Relaxed structures: ZrFe5Ga7

One point defect at a time was put into ZrFe5Ga7: Zr-on-Fe antisite (next to 4 Fe and 6 Ga); Fe vacancy (next to 3 Fe and 7 Ga). The perfect cell has 26 atoms. Its lattice was held, and the atoms relaxed.

ZrFe5Ga7 (Cm), spin-polarized, relaxed in r2SCAN:
{"group": "Cm", "cell": {"a": 9.915, "b": 8.557, "c": 5.031, "beta": 120.49}, "sites": [["Fe", "2a", 0.2656, 0.5, 0.2657], ["Fe", "4b", 0.2549, 0.2492, 0.0026], ["Fe", "4b", 0.255, 0.2492, 0.5074], ["Ga", "2a", 0.173, 0.5, 0.673], ["Ga", "2a", 0.2349, 0, 0.7347], ["Ga", "2a", 0.3412, 0, 0.3412], ["Ga", "4b", 0.0114, 0.3366, 0.0115], ["Ga", "4b", 0.4988, 0.3032, 0.4988], ["Zr", "2a", 0.0013, 0, 0.0013]]}

ZrFe5Ga7 (Cm), spin-polarized, relaxed in PBEsol:
{"group": "Cm", "cell": {"a": 9.754, "b": 8.464, "c": 4.947, "beta": 120.48}, "sites": [["Fe", "2a", 0.2646, 0.5, 0.2647], ["Fe", "4b", 0.2557, 0.248, 0.509], ["Fe", "4b", 0.2557, 0.248, 0.0024], ["Ga", "2a", 0.1717, 0.5, 0.6717], ["Ga", "2a", 0.233, 0, 0.7331], ["Ga", "2a", 0.3422, 0, 0.3423], ["Ga", "4b", 0.0134, 0.3365, 0.0133], ["Ga", "4b", 0.4979, 0.3052, 0.4979], ["Zr", "2a", 0.4997, 0.5, 0.9996]]}

A neutral Zr-on-Fe antisite (next to 4 Fe and 6 Ga) in ZrFe5Ga7 (Cm), 26-atom cell, spin-polarized, relaxed in r2SCAN:
26
Lattice="-2.5156 -4.2787 4.2721 2.5156 -4.2787 -4.2721 7.5467 4.2787 4.2721" pbc="T T T"
Zr 2.543 -4.279 -4.205
Fe 1.264 -6.403 -2.068
Fe 1.264 -2.155 -2.068
Fe 3.774 -2.16 -2.097
Ga 2.474 -4.279 -1.326
Ga 4.975 -2.858 0.033
Ga 2.514 -1.651 -0.013
Zr 5.004 0 0
Ga 0.046 -5.652 0.097
Ga 0.046 -2.906 0.097
Ga 7.54 -1.934 0.054
Ga 2.4 -4.279 1.438
Ga 7.58 0 1.82
Ga 2.471 0 1.973
Fe 1.258 -2.119 2.175
Fe 3.738 -2.065 2.168
Fe 6.33 -2.076 2.209
Fe 3.738 2.065 2.168
Fe 6.33 2.076 2.209
Fe 0.019 -4.279 2.286
Zr 5.024 -4.279 2.367
Ga 5.063 0 2.86
Ga -0.001 -2.628 4.259
Ga 5.025 -2.344 4.326
Ga 2.459 -1.421 4.305
Ga 5.165 0 5.801

A neutral Zr-on-Fe antisite (next to 4 Fe and 6 Ga) in ZrFe5Ga7 (Cm), 26-atom cell, spin-polarized, relaxed in PBEsol:
26
Lattice="-2.4735 -4.2319 4.2029 2.4735 -4.2319 -4.2029 7.4204 4.2319 4.2029" pbc="T T T"
Zr 2.512 -4.232 -4.089
Fe 3.704 -2.143 -2.075
Fe 1.253 -6.32 -2.035
Fe 1.253 -2.143 -2.035
Ga 2.434 -4.232 -1.268
Ga 4.898 -2.825 0.037
Ga 2.476 -1.627 -0.022
Ga 0.033 -5.591 0.097
Ga 0.033 -2.873 0.097
Ga 7.402 -1.92 0.054
Ga 2.351 -4.232 1.383
Ga 7.454 0 1.757
Ga 2.435 0 1.952
Fe 1.231 -2.089 2.128
Fe 3.664 -2.059 2.135
Fe 3.664 2.059 2.135
Fe 0.024 -4.232 2.237
Fe 6.238 -2.065 2.192
Fe 6.238 2.065 2.192
Zr 4.95 -4.232 2.325
Ga 4.98 0 2.787
Zr 2.414 -4.232 4.167
Ga 0.002 -2.605 4.181
Ga 2.424 -1.407 4.24
Ga 4.929 -2.312 4.257
Ga 5.103 0 5.742

A neutral Fe vacancy (next to 3 Fe and 7 Ga) in ZrFe5Ga7 (Cm), 26-atom cell, spin-polarized, relaxed in r2SCAN:
25
Lattice="-2.5156 -4.2787 4.2721 2.5156 -4.2787 -4.2721 7.5467 4.2787 4.2721" pbc="T T T"
Fe 1.266 -6.396 -2.099
Fe 1.253 -2.129 -2.107
Fe 3.78 -2.16 -2.045
Ga 2.531 -4.277 -1.353
Ga 2.502 -1.676 0.028
Ga 7.555 -1.746 -0.017
Ga 0.008 -5.66 0.093
Ga 0.025 -2.872 0.079
Ga 4.977 -2.855 0.189
Ga 2.548 -4.267 1.484
Ga 7.563 0.03 1.946
Ga 2.579 -0.084 2.057
Fe 1.277 -2.168 2.197
Fe 6.34 -2.139 2.185
Fe 3.755 2.091 2.196
Fe 0.012 -4.275 2.266
Fe 5.061 -4.274 2.31
Ga 5.059 -0.053 2.885
Ga 4.94 -2.512 4.152
Zr 2.535 -4.272 4.269
Zr 7.504 -4.254 4.275
Ga -0.023 -2.626 4.29
Ga 2.43 -1.384 4.368
Ga 5.037 0.016 5.733
Fe 3.771 -2.115 6.393

A neutral Fe vacancy (next to 3 Fe and 7 Ga) in ZrFe5Ga7 (Cm), 26-atom cell, spin-polarized, relaxed in PBEsol:
25
Lattice="-2.4735 -4.2319 4.2029 2.4735 -4.2319 -4.2029 7.4204 4.2319 4.2029" pbc="T T T"
Fe 1.244 -6.322 -2.059
Fe 1.22 -2.118 -2.067
Fe 6.142 -2.176 -2.03
Fe 3.728 -2.142 -2.012
Ga 2.489 -4.221 -1.325
Ga 7.426 -1.707 -0.033
Ga 2.453 -1.63 0.011
Ga 0.003 -5.61 0.107
Ga 0.025 -2.84 0.087
Ga 4.881 -2.821 0.211
Ga 2.518 -4.207 1.457
Ga 7.444 0.022 1.892
Ga 2.541 -0.094 2.033
Fe 6.233 -2.107 2.143
Fe 0.019 -4.228 2.213
Fe 1.245 -2.123 2.169
Fe 4.96 -4.239 2.273
Ga 4.996 -0.012 2.824
Ga 4.857 -2.493 4.068
Zr 2.5 -4.231 4.173
Zr 7.386 -4.211 4.205
Ga -0.021 -2.63 4.22
Ga 2.371 -1.377 4.333
Ga 4.955 0.008 5.642
Fe 3.738 -2.1 6.292
